Relaxed structures: Mg6S4TeSe

Biaxial strain was applied to Mg6S4TeSe in the (0001) plane. Positive strain is tensile. The atoms and the rest of the lattice relaxed, so that the only stress is the imposed one.

Mg6S4TeSe (P3), -1.2% biaxial strain in the (0001) plane, relaxed in PBEsol (VASP):
{"group": "P3", "cell": {"a": 7.092, "c": 6.71}, "sites": [["Mg", "1a", 0, 0, 0.0092], ["Mg", "1b", "1/3", "2/3", 0.955], ["Mg", "1c", "2/3", "1/3", 0.9898], ["Mg", "3d", 0.3228, 0.3022, 0.516], ["S", "1a", 0, 0, 0.3754], ["S", "3d", 0.3294, 0.3229, 0.8797], ["Se", "1c", "2/3", "1/3", 0.3734], ["Te", "1b", "1/3", "2/3", 0.3719]]}

Mg6S4TeSe (P3), -2.4% biaxial strain in the (0001) plane, relaxed in PBEsol (VASP):
{"group": "P3", "cell": {"a": 7.006, "c": 6.789}, "sites": [["Mg", "1a", 0, 0, 0.0121], ["Mg", "1b", "1/3", "2/3", 0.9586], ["Mg", "1c", "2/3", "1/3", 0.9925], ["Mg", "3d", 0.323, 0.3021, 0.5181], ["S", "1a", 0, 0, 0.3734], ["S", "3d", 0.3292, 0.3224, 0.8772], ["Se", "1c", "2/3", "1/3", 0.3706], ["Te", "1b", "1/3", "2/3", 0.3688]]}

Mg6S4TeSe (P3), -3.6% biaxial strain in the (0001) plane, relaxed in PBEsol (VASP):
{"group": "P3", "cell": {"a": 6.919, "c": 6.865}, "sites": [["Mg", "1a", 0, 0, 0.0151], ["Mg", "1b", "1/3", "2/3", 0.9615], ["Mg", "1c", "2/3", "1/3", 0.9951], ["Mg", "3d", 0.3231, 0.3022, 0.5202], ["S", "1a", 0, 0, 0.3717], ["S", "3d", 0.3289, 0.3219, 0.8748], ["Se", "1c", "2/3", "1/3", 0.368], ["Te", "1b", "1/3", "2/3", 0.3658]]}

Mg6S4TeSe (P3), -3.6% biaxial strain in the (0001) plane, other dimensions held, relaxed in PBEsol (VASP):
{"group": "P3", "cell": {"a": 6.919, "c": 6.626}, "sites": [["Mg", "1a", 0, 0, 0.0116], ["Mg", "1b", "1/3", "2/3", 0.954], ["Mg", "1c", "2/3", "1/3", 0.9911], ["Mg", "3d", 0.3231, 0.3022, 0.518], ["S", "1a", 0, 0, 0.3739], ["S", "3d", 0.3291, 0.3222, 0.8794], ["Se", "1c", "2/3", "1/3", 0.3709], ["Te", "1b", "1/3", "2/3", 0.3683]]}
